Tetragonal BaCuIn3 from first principles

BaCuIn3 was built from BaZnIn3 (I-4m2) by replacing Zn by Cu.

How was it computed?
PBEsol: plane-wave DFT, gave the structure
HSE06: hybrid DFT, relaxed for itself
MACE-MPA-0: machine-learned potential, relaxed for itself
r2SCAN: meta-GGA DFT, relaxed for itself

Computing times, on virtual CPUs of a shared Intel Xeon server
Method | k-points | One run
PBEsol | 8×8×8 | 1.9 min on 1 CPU
r2SCAN | 8×8×8 | 2.8 min on 1 CPU
HSE06 | 7×7×7 | 3.1 min on 6 CPUs
MACE-MPA-0 | n/a | 1.2 s on 1 CPU
One run is the wall time to compute the 5-atom cell from scratch, at fixed geometry with those k-points, plus any analysis of its bands, orbitals and charges, which differs between methods.

A machine-learned potential finds that this structure, once disturbed, distorts and gains at least 21 meV per atom. HSE06 tends to make a metal's bands too wide and its moments too large, so a GGA is often nearer to measurement. The density of states is a broadened average over interpolated bands, and can be 20% or more from the value at the Fermi level itself.

What does the calculation predict?
Formation energy (eV/atom): PBEsol gives −0.251, HSE06 gives −0.314, MACE-MPA-0 gives −0.233, r2SCAN gives −0.336
Volume per atom (Å³): PBEsol gives 26.07, HSE06 gives 27.41, MACE-MPA-0 gives 27.66, r2SCAN gives 27.06
Density of states at E_F (states/eV per atom): PBEsol gives 0.43, HSE06 gives 0.37, r2SCAN gives 0.40
Highest phonon at Γ (cm⁻¹): PBEsol gives 168, HSE06 gives 163, MACE-MPA-0 gives 151, r2SCAN gives 165

It has no band gap in PBEsol. It has none in HSE06 either.

What is known of its stability?
At 0 K, PBEsol finds a vibration that is very soft or unstable.

Where are the atoms?
Tetragonal, I-4m2 (No. 119), with a = 4.697 Å, c = 11.817 Å
Cu 2d (1/2, 0, 1/4)
In 2c (0, 1/2, 1/4), 4e (0, 0, 0.3785)
Ba 2a (0, 0, 0)